Orthorhombic Mg3GeO from first principles

Mg3GeO was modelled from Ca3SiO (Imma) by replacing Si by Ge, then replacing Ca by Mg.

How was it computed?
The geometry is from r2SCAN (our DFT code, 500 eV cutoff) under symmetry constraints. Single-point runs followed with rev-vdW-DF2 (VASP). Values from PBEsol (our DFT code) follow a separate relaxation.

Computing times, on virtual CPUs of a shared AMD EPYC server
Method | k-points | One run
r2SCAN (our DFT code) | 6×6×6 | 34 s on 1 CPU
PBEsol (our DFT code) | 6×6×6 | 28 s on 1 CPU
rev-vdW-DF2 (VASP) | 6×6×6 | not given
TPSS (VASP) | 6×6×6 | not given
HSE06 (our DFT code) | 6×6×6 | 57 s on 4 CPUs
HISS (our DFT code) | 6×6×6 | 58 s on 4 CPUs
One run is the wall time to compute the 10-atom cell from scratch, at fixed geometry with those k-points, plus any analysis of its bands, orbitals and charges, which differs between methods.

The density of states is a broadened average over interpolated bands, and can be 20% or more from the value at the Fermi level itself.

Where are the atoms?
The crystal is orthorhombic (Imma). Its primitive cell in extended XYZ format, in Å:
10
Lattice="2.9665 -4.1971 2.9752 -2.9665 4.1971 2.9752 -2.9665 -4.1971 -2.9752" pbc="T T T"
O 0 0 0
O 0 -4.197 0
Ge 0 -2.099 2.976
Ge -2.966 -2.099 -0.001
Mg 0 -2.099 0.14
Mg -2.966 -2.099 2.835
Mg -1.483 -4.296 1.488
Mg -1.483 0.099 1.488
Mg -1.483 -4.098 -1.488
Mg 1.483 -4.296 1.488

What does the calculation predict?
Property | r2SCAN | PBEsol | rev-vdW-DF2
Formation energy (eV/atom) | −1.196 | −1.121 | n/a
Volume per atom (Å³) | 14.82 | 14.91 | n/a
Density of states within 0.4 eV of E_F (states/eV per atom) | 0.04 | 0.10 | 0.09

It has no band gap in r2SCAN, and the states at the Fermi level are mainly Ge p.

What is known of its stability?
At 0 K, r2SCAN finds a vibration that is very soft or unstable. SG4 in the program VASP and the machine-learned potential MACE-MPA-0 relax the crystal into a higher symmetry, or very nearly so.